Relaxed structures: V6GaSi

Biaxial strain was applied to V6GaSi in the (001) plane. Positive strain is tensile. Indices refer to the conventional cell of the ordered crystal (Pm-3). The atoms and the rest of the lattice relaxed, so that the only stress is the imposed one.

V6GaSi (Pm-3), relaxed in PBEsol (VASP):
{"group": "Pm-3", "cell": {"a": 4.687}, "sites": [["Ga", "1b", 0.5, 0.5, 0.5], ["Si", "1a", 0, 0, 0], ["V", "6g", 0, 0.2419, 0.5]]}

V6GaSi (Pm-3), relaxed in LAK (VASP):
{"group": "Pm-3", "cell": {"a": 4.779}, "sites": [["Ga", "1b", 0.5, 0.5, 0.5], ["Si", "1a", 0, 0, 0], ["V", "6g", 0, 0.2437, 0.5]]}

V6GaSi (Pm-3), -1.5% biaxial strain in the (001) plane, relaxed in PBEsol (VASP):
{"group": "Pmmm", "cell": {"a": 4.617, "b": 4.617, "c": 4.772}, "sites": [["Ga", "1h", 0.5, 0.5, 0.5], ["Si", "1a", 0, 0, 0], ["V", "2k", 0.2507, 0.5, 0], ["V", "2n", 0, 0.2359, 0.5], ["V", "2s", 0.5, 0, 0.2431]]}

V6GaSi (Pm-3), -3% biaxial strain in the (001) plane, relaxed in PBEsol (VASP):
{"group": "Pmmm", "cell": {"a": 4.547, "b": 4.547, "c": 4.836}, "sites": [["Ga", "1h", 0.5, 0.5, 0.5], ["Si", "1a", 0, 0, 0], ["V", "2k", 0.2557, 0.5, 0], ["V", "2n", 0, 0.234, 0.5], ["V", "2s", 0.5, 0, 0.2443]]}

V6GaSi (Pm-3), -4.5% biaxial strain in the (001) plane, relaxed in PBEsol (VASP):
{"group": "Pmmm", "cell": {"a": 4.476, "b": 4.476, "c": 4.901}, "sites": [["Ga", "1h", 0.5, 0.5, 0.5], ["Si", "1a", 0, 0, 0], ["V", "2k", 0.2609, 0.5, 0], ["V", "2n", 0, 0.2331, 0.5], ["V", "2s", 0.5, 0, 0.2462]]}

V6GaSi (Pm-3), -4.5% biaxial strain in the (001) plane, relaxed in LAK (VASP):
{"group": "Pmmm", "cell": {"a": 4.564, "b": 4.564, "c": 4.961}, "sites": [["Ga", "1h", 0.5, 0.5, 0.5], ["Si", "1a", 0, 0, 0], ["V", "2k", 0.2543, 0.5, 0], ["V", "2n", 0, 0.236, 0.5], ["V", "2s", 0.5, 0, 0.2439]]}

V6GaSi (Pm-3), -4.5% biaxial strain in the (001) plane, other dimensions held, relaxed in PBEsol (VASP):
{"group": "Pmmm", "cell": {"a": 4.476, "b": 4.476, "c": 4.687}, "sites": [["Ga", "1h", 0.5, 0.5, 0.5], ["Si", "1a", 0, 0, 0], ["V", "2k", 0.2527, 0.5, 0], ["V", "2n", 0, 0.2358, 0.5], ["V", "2s", 0.5, 0, 0.2442]]}
